Relaxed structures: Sr2SnO4

In Sr2SnO4, one Sr atom in 8 was replaced by Ti, Cd or Pb. All runs used one cell of 28 atoms, in which the atoms and the lattice relaxed.

Sr2SnO4 (Cmce), relaxed in r2SCAN+SOC:
{"group": "Cmce", "cell": {"a": 5.717, "b": 12.534, "c": 5.807}, "sites": [["O", "8e", 0.25, 0.0167, 0.25], ["O", "8f", 0, 0.1628, 0.9532], ["Sn", "4a", 0, 0, 0], ["Sr", "8f", 0, 0.1469, 0.5127]]}

Ti substituting for Sr in Sr2SnO4 (Cmce), 1 in 8, relaxed in HSE06:
28
Lattice="3.111 -6.3157 -0.0494 6.0302 -0.0385 5.7251 -5.9572 0.1863 5.6346" pbc="T T T"
Sn 3.055 -6.208 -0.03
O 4.67 -5.672 1.788
O 2.784 -1.974 2.423
Sr 0.263 -1.857 2.634
Sr 2.845 -4.363 2.741
Sn 6.188 -6.324 2.882
O 0.339 -4.184 3.262
O -1.218 -0.215 3.934
O -4.272 -0.16 4.351
O 1.811 -0.344 4.616
O 3.604 -4.342 5.106
O -2.593 -4.053 5.211
Ti 5.597 -4.642 5.543
Sr -0.128 -4.271 5.598
Sr -2.749 -1.692 5.625
Sr 3.426 -1.904 5.685
Sn 0.005 0.034 5.654
O 5.684 -3.044 6.198
O -0.228 -1.899 6.151
O 6.917 -5.616 6.574
O 1.518 -5.666 6.834
O 4.411 -5.813 7.196
O 2.937 -1.875 8.09
Sn 6.113 -6.159 8.422
Sr 3.044 -4.319 8.549
Sr 0.371 -1.816 8.562
O 0.426 -4.206 9.452
O -1.178 -0.272 9.608

Ti substituting for Sr in Sr2SnO4 (Cmce), 1 in 8, relaxed in PBEsol:
28
Lattice="3.1163 -6.2996 -0.0508 6.0251 -0.0445 5.7173 -5.9463 0.1975 5.6206" pbc="T T T"
Sn 3.054 -6.19 -0.01
O 4.639 -5.699 1.763
O 2.779 -1.995 2.413
Sr 0.275 -1.849 2.634
Sr 2.855 -4.353 2.744
Sn 6.187 -6.321 2.871
O 0.375 -4.155 3.259
O -1.208 -0.235 3.918
O -4.268 -0.159 4.349
O 1.805 -0.368 4.605
O 3.624 -4.31 5.086
O -2.574 -4.011 5.197
Ti 5.601 -4.611 5.533
Sr -0.132 -4.249 5.583
Sr -2.742 -1.677 5.616
Sn 0.008 0.033 5.646
Sr 3.425 -1.9 5.674
O 5.705 -2.993 6.182
O -0.238 -1.906 6.165
O 6.936 -5.599 6.551
O 1.517 -5.623 6.809
O 4.427 -5.765 7.178
O 2.926 -1.893 8.069
Sn 6.127 -6.147 8.408
Sr 3.034 -4.31 8.544
Sr 0.385 -1.812 8.557
O 0.435 -4.178 9.417
O -1.166 -0.278 9.587

Ti substituting for Sr in Sr2SnO4 (Cmce), 1 in 8, relaxed in r2SCAN:
28
Lattice="3.1 -6.3482 -0.0566 6.0051 -0.034 5.7217 -5.9369 0.1933 5.6361" pbc="T T T"
Sn 3.043 -6.247 -0.014
O 4.644 -5.723 1.764
O 2.79 -1.989 2.44
Sr 2.833 -4.379 2.717
Sr 0.249 -1.857 2.653
Sn 6.169 -6.357 2.872
O 0.306 -4.195 3.24
O -1.225 -0.194 3.935
O -4.27 -0.143 4.348
O 1.792 -0.34 4.599
O 3.582 -4.352 5.102
O -2.593 -4.069 5.243
Ti 5.581 -4.651 5.532
Sr -0.12 -4.289 5.591
Sr -2.76 -1.698 5.622
Sr 3.395 -1.914 5.673
Sn 0.002 0.04 5.65
O -0.219 -1.91 6.129
O 5.685 -3.037 6.18
O 6.91 -5.634 6.565
O 1.514 -5.704 6.83
O 4.405 -5.84 7.173
O 2.937 -1.884 8.103
Sn 6.09 -6.184 8.411
Sr 3.054 -4.338 8.558
Sr 0.352 -1.823 8.563
O 0.417 -4.217 9.426
O -1.172 -0.256 9.62

Ti substituting for Sr in Sr2SnO4 (Cmce), 1 in 8, relaxed in r2SCAN+SOC:
28
Lattice="3.1002 -6.3488 -0.0556 6.0062 -0.0347 5.7225 -5.9361 0.193 5.635" pbc="T T T"
Sn 3.045 -6.248 -0.013
O 4.645 -5.723 1.766
O 2.793 -1.989 2.44
Sr 2.834 -4.379 2.718
Sr 0.248 -1.858 2.652
Sn 6.171 -6.358 2.874
O 0.308 -4.196 3.239
O -1.224 -0.194 3.935
O -4.27 -0.142 4.347
O 1.793 -0.339 4.599
O 3.582 -4.352 5.104
O -2.592 -4.071 5.243
Ti 5.583 -4.653 5.531
Sr -0.117 -4.29 5.591
Sr -2.759 -1.699 5.622
Sr 3.396 -1.914 5.675
Sn 0.003 0.039 5.65
O -0.218 -1.911 6.128
O 5.684 -3.039 6.18
O 6.91 -5.636 6.565
O 1.514 -5.704 6.832
O 4.403 -5.843 7.177
O 2.939 -1.885 8.105
Sn 6.091 -6.185 8.412
Sr 3.054 -4.34 8.559
Sr 0.353 -1.823 8.562
O 0.423 -4.219 9.424
O -1.171 -0.257 9.621

Cd substituting for Sr in Sr2SnO4 (Cmce), 1 in 8, relaxed in HSE06:
28
Lattice="2.8641 -6.2436 0.0139 5.738 -0.0083 5.7903 -5.6985 0.0006 5.7516" pbc="T T T"
O 1.662 -6.149 1.637
O 2.976 -2.04 2.602
Sr -0.016 -1.877 2.752
Sn 0.04 -6.225 2.87
Sr 2.908 -4.417 2.93
Sn 2.879 -0.026 2.922
O 0.049 -4.226 3.243
O 1.287 -0.316 4.184
O -1.557 -0.268 4.488
O 4.21 -0.242 4.464
O 2.896 -4.212 5.436
O -2.645 -4.224 5.519
Cd 5.304 -4.22 5.564
Sr 0.043 -4.397 5.713
Sr -2.978 -1.888 5.819
Sn 0.013 -0.007 5.777
Sr 2.778 -1.796 5.853
O 5.804 -2.114 6.01
O 0.149 -1.999 6.176
O 4.563 -5.834 6.99
O -1.248 -6.12 7.083
O 1.617 -5.922 7.387
O 2.86 -2.019 8.362
Sr -0.052 -1.88 8.654
Sr 2.99 -4.387 8.792
O -0.097 -4.258 9.076
O 1.322 -0.226 9.931
Sn 2.895 -6.233 11.546

Cd substituting for Sr in Sr2SnO4 (Cmce), 1 in 8, relaxed in PBEsol:
28
Lattice="2.8526 -6.218 0.0136 5.735 0.0011 5.7995 -5.6958 -0.0083 5.7609" pbc="T T T"
O 1.67 -6.103 1.657
O 2.98 -2.045 2.58
Sr -0.033 -1.874 2.753
Sn 0.03 -6.204 2.874
Sr 2.915 -4.399 2.945
Sn 2.876 -0.024 2.928
O 0.023 -4.2 3.266
O 1.27 -0.338 4.177
O -1.573 -0.294 4.511
O 4.199 -0.28 4.478
O 2.864 -4.178 5.431
O -2.64 -4.196 5.495
Cd 5.286 -4.177 5.577
Sr 0.043 -4.38 5.721
Sr -3.004 -1.888 5.83
Sn 0.01 -0.008 5.788
Sr 2.759 -1.787 5.865
O 5.825 -2.102 6.052
O 0.17 -2.006 6.208
O 4.564 -5.782 6.984
O -1.248 -6.075 7.084
O 1.619 -5.875 7.414
O 2.877 -2.02 8.353
Sr -0.07 -1.876 8.666
Sr 3.005 -4.362 8.8
O -0.117 -4.232 9.108
O 1.309 -0.252 9.932
Sn 2.879 -6.197 11.561

Cd substituting for Sr in Sr2SnO4 (Cmce), 1 in 8, relaxed in r2SCAN:
28
Lattice="2.8546 -6.2812 0.0154 5.7267 -0.0062 5.7783 -5.6864 -0.0039 5.7388" pbc="T T T"
O 1.66 -6.211 1.644
O 2.965 -2.052 2.634
Sr -0.012 -1.896 2.754
Sn 0.033 -6.263 2.867
Sr 2.893 -4.442 2.92
Sn 2.869 -0.023 2.912
O 0.053 -4.251 3.225
O 1.274 -0.292 4.162
O -1.562 -0.257 4.485
O 4.176 -0.185 4.476
Cd 5.334 -4.272 5.544
O -2.652 -4.248 5.545
O 2.881 -4.238 5.45
Sr 0.054 -4.424 5.716
Sr -2.958 -1.901 5.799
Sr 2.794 -1.817 5.832
Sn 0.02 -0.008 5.765
O 5.77 -2.129 5.958
O 0.145 -2.017 6.139
O 4.561 -5.883 6.969
O -1.241 -6.189 7.055
O 1.621 -5.991 7.382
O 2.841 -2.033 8.371
Sr -0.051 -1.891 8.644
Sr 2.967 -4.411 8.769
O -0.097 -4.28 9.01
O 1.305 -0.204 9.902
Sn 2.886 -6.269 11.525

Cd substituting for Sr in Sr2SnO4 (Cmce), 1 in 8, relaxed in r2SCAN+SOC:
28
Lattice="2.8551 -6.2802 0.0152 5.7272 -0.0064 5.7793 -5.6868 -0.0035 5.7397" pbc="T T T"
O 1.66 -6.21 1.643
O 2.965 -2.053 2.634
Sr -0.012 -1.896 2.752
Sn 0.033 -6.262 2.867
Sr 2.894 -4.442 2.922
Sn 2.869 -0.024 2.913
O 0.054 -4.25 3.225
O 1.275 -0.293 4.164
O -1.561 -0.257 4.485
O 4.178 -0.185 4.475
Cd 5.332 -4.27 5.546
O -2.65 -4.246 5.543
O 2.882 -4.237 5.451
Sr 0.054 -4.423 5.717
Sr -2.958 -1.9 5.8
Sr 2.794 -1.816 5.833
Sn 0.02 -0.008 5.765
O 5.771 -2.129 5.961
O 0.146 -2.017 6.141
O 4.56 -5.881 6.972
O -1.241 -6.188 7.057
O 1.62 -5.99 7.381
O 2.842 -2.033 8.371
Sr -0.05 -1.891 8.646
Sr 2.968 -4.411 8.769
O -0.099 -4.279 9.012
O 1.307 -0.205 9.906
Sn 2.887 -6.267 11.526

Pb substituting for Sr in Sr2SnO4 (Cmce), 1 in 8, relaxed in HSE06:
28
Lattice="2.8973 -6.2709 0.0324 5.7546 -0.0492 5.8239 -5.7233 0.0023 5.7934" pbc="T T T"
O 1.512 -6.122 1.525
O 2.975 -2.058 2.594
Sr -0.031 -1.847 2.809
Sn 0.041 -6.268 2.936
Sn 2.877 -0.043 2.913
Sr 2.901 -4.444 2.978
O -0.021 -4.245 3.227
O -1.391 -0.133 4.349
O 1.459 -0.386 4.375
O 3.134 -4.259 5.546
O -2.653 -4.232 5.548
Sr -0.054 -4.446 5.738
Pb 5.584 -4.314 5.665
Sn 0.022 -0.035 5.818
Sr -2.793 -1.849 5.871
Sr 2.941 -1.818 5.926
O 5.63 -2.068 6.043
O -0.111 -2.056 6.113
O -1.41 -6.146 7.309
O 1.445 -5.924 7.253
O 4.273 -6.239 7.39
O 2.956 -2.093 8.478
Sr 0.02 -1.866 8.643
Sr 2.975 -4.477 8.829
O -0.093 -4.27 9.078
O -1.334 -0.206 10.077
O 1.509 -0.32 10.222
Sn 2.917 -6.282 11.638

Pb substituting for Sr in Sr2SnO4 (Cmce), 1 in 8, relaxed in PBEsol:
28
Lattice="2.8941 -6.2327 0.0285 5.7555 -0.0418 5.8444 -5.7179 0.0055 5.8075" pbc="T T T"
O 1.503 -6.033 1.517
O 2.98 -2.061 2.58
Sr -0.037 -1.831 2.815
Sn 0.037 -6.226 2.939
Sn 2.879 -0.039 2.923
Sr 2.91 -4.416 2.999
O -0.043 -4.198 3.249
O 1.465 -0.415 4.392
O -1.384 -0.142 4.351
O -2.647 -4.184 5.519
O 3.121 -4.211 5.54
Sr -0.053 -4.413 5.745
Pb 5.602 -4.3 5.698
Sn 0.025 -0.028 5.834
Sr -2.782 -1.832 5.894
Sr 2.96 -1.805 5.948
O -0.126 -2.054 6.15
O 5.624 -2.057 6.118
O -1.415 -6.073 7.33
O 1.44 -5.856 7.263
O 4.264 -6.181 7.414
O 2.972 -2.084 8.472
Sr 0.022 -1.85 8.658
Sr 2.974 -4.44 8.849
O -0.082 -4.222 9.108
O -1.321 -0.229 10.102
O 1.518 -0.353 10.258
Sn 2.922 -6.23 11.668

Pb substituting for Sr in Sr2SnO4 (Cmce), 1 in 8, relaxed in r2SCAN:
28
Lattice="2.8925 -6.2971 0.0295 5.7498 -0.0446 5.8171 -5.7213 0.0015 5.7894" pbc="T T T"
O 1.507 -6.169 1.519
O 2.963 -2.069 2.612
Sr -0.027 -1.857 2.816
Sn 0.036 -6.294 2.93
Sn 2.874 -0.04 2.91
Sr 2.893 -4.462 2.967
O -0.016 -4.259 3.206
O -1.398 -0.129 4.348
O 1.45 -0.362 4.363
O 3.101 -4.269 5.557
O -2.671 -4.244 5.562
Sr -0.042 -4.463 5.739
Pb 5.596 -4.33 5.668
Sn 0.021 -0.031 5.811
Sr -2.809 -1.854 5.858
Sr 2.927 -1.827 5.91
O 5.653 -2.074 6.022
O -0.097 -2.067 6.086
O 1.444 -5.975 7.249
O -1.41 -6.175 7.294
O 4.272 -6.266 7.371
O 2.942 -2.102 8.49
Sr 0.017 -1.871 8.641
Sr 2.965 -4.493 8.812
O -0.082 -4.282 9.046
O -1.343 -0.203 10.078
O 1.497 -0.29 10.203
Sn 2.91 -6.302 11.626

Pb substituting for Sr in Sr2SnO4 (Cmce), 1 in 8, relaxed in r2SCAN+SOC:
28
Lattice="2.8957 -6.3003 0.0334 5.7526 -0.0498 5.8168 -5.7211 0.0009 5.7861" pbc="T T T"
O 1.516 -6.183 1.528
O 2.97 -2.072 2.61
Sr -0.028 -1.86 2.814
Sn 0.041 -6.298 2.933
Sn 2.876 -0.044 2.911
Sr 2.895 -4.467 2.965
O -0.014 -4.263 3.21
O -1.396 -0.123 4.349
O 1.449 -0.376 4.36
O 3.118 -4.274 5.558
O -2.657 -4.247 5.566
Sr -0.041 -4.468 5.74
Pb 5.587 -4.32 5.659
Sn 0.024 -0.035 5.81
Sr -2.805 -1.857 5.853
Sr 2.93 -1.825 5.911
O 5.647 -2.079 6.013
O -0.102 -2.07 6.085
O -1.405 -6.187 7.294
O 1.448 -5.97 7.251
O 4.274 -6.286 7.378
O 2.949 -2.109 8.493
Sr 0.018 -1.875 8.64
Sr 2.977 -4.501 8.814
O -0.09 -4.289 9.051
O -1.338 -0.204 10.07
O 1.501 -0.298 10.203
Sn 2.914 -6.307 11.625
